Relaxed structures: BaCaCr2O6

In BaCaCr2O6, the spins of the Cr atoms were started parallel, alternating in sign from one plane of Cr to the next, or absent. The atoms, the lattice and the sizes of the moments relaxed in each state.

BaCaCr2O6 (P4/mmm), spins ferromagnetic, unstable to distortion according to a learned potential, relaxed in PBEsol (Quantum ESPRESSO):
{"group": "P4/mmm", "cell": {"a": 3.836, "c": 7.545}, "sites": [["Ba", "1c", 0.5, 0.5, 0], ["Ca", "1d", 0.5, 0.5, 0.5], ["Cr", "2g", 0, 0, 0.2577], ["O", "1a", 0, 0, 0], ["O", "1b", 0, 0, 0.5], ["O", "4i", 0, 0.5, 0.2655]]}

BaCaCr2O6 (started in P4/mmm), spins alternating (001) planes, relaxed in PBEsol (Quantum ESPRESSO):
{"group": "P4mm", "cell": {"a": 3.807, "c": 7.618}, "sites": [["Ba", "1b", 0.5, 0.5, 0], ["Ca", "1b", 0.5, 0.5, 0.5], ["Cr", "1a", 0, 0, 0.2591], ["Cr", "1a", 0, 0, 0.7407], ["O", "1a", 0, 0, 0.0001], ["O", "1a", 0, 0, 0.5], ["O", "2c", 0, 0.5, 0.2652], ["O", "2c", 0, 0.5, 0.7348]]}

BaCaCr2O6 (P4/mmm), no spin, relaxed in PBEsol (Quantum ESPRESSO):
{"group": "P4/mmm", "cell": {"a": 3.791, "c": 7.571}, "sites": [["Ba", "1c", 0.5, 0.5, 0], ["Ca", "1d", 0.5, 0.5, 0.5], ["Cr", "2g", 0, 0, 0.2604], ["O", "1a", 0, 0, 0], ["O", "1b", 0, 0, 0.5], ["O", "4i", 0, 0.5, 0.2653]]}
